Tetragonal Pb2ZrRuO6 from first principles

Pb2ZrRuO6 was modelled from Pb2ZrTiO6 (P4mm; itself made from PbTiO3 by substitution) by replacing Ti by Ru.

Method
Structure relaxed by PBE in the program VASP. Relaxed separately: the machine-learned potential MACE-MPA-0.

Computing times, on virtual CPUs of a shared server
Method | k-points | One run
PBE (VASP) | 6×6×8 | 2.6 min on 4 CPUs
HSE06 (VASP) | 3×3×4 | 9.9 min on 12 CPUs
MACE-MPA-0 | n/a | under 1 s on 1 CPU
One run is the wall time to compute the 10-atom cell from scratch, at fixed geometry with those k-points, plus any analysis of its bands, orbitals and charges, which differs between methods.

A machine-learned potential finds that this structure, once disturbed, distorts and gains at least 14 meV per atom. The density of states is a broadened average over interpolated bands, and can be 20% or more from the value at the Fermi level itself. Bulk Pb2ZrRuO6 was computed with parallel spins. At its relaxed geometry under PBE, one antiparallel start ends about 65 meV per magnetic atom higher, and no other order was tried.

Structure
Tetragonal, P4mm (No. 99), with a = 5.790 Å, c = 4.102 Å
O 4d (0.256, 0.256, 0.489), 1a (0, 0, 0.963), 1b (1/2, 1/2, 0.978)
Ru 1b (1/2, 1/2, 0.474)
Zr 1a (0, 0, 0.452)
Pb 2c (0, 1/2, 0.899)

Properties
Method | Formation energy (eV/atom) | Spin moment per atom (μB) | Volume per atom (Å³) | Density of states at E_F (states/eV per atom)
PBE | −1.713 | 0.19 | 13.75 | 0.29
MACE-MPA-0 | −1.818 | n/a | 14.08 | n/a

It has no band gap in PBE, and the states at the Fermi level are mainly Ru d and O p.

Stability
At 0 K, MACE-MPA-0 finds it unstable, with imaginary vibration at the zone centre (down to 48i cm⁻¹).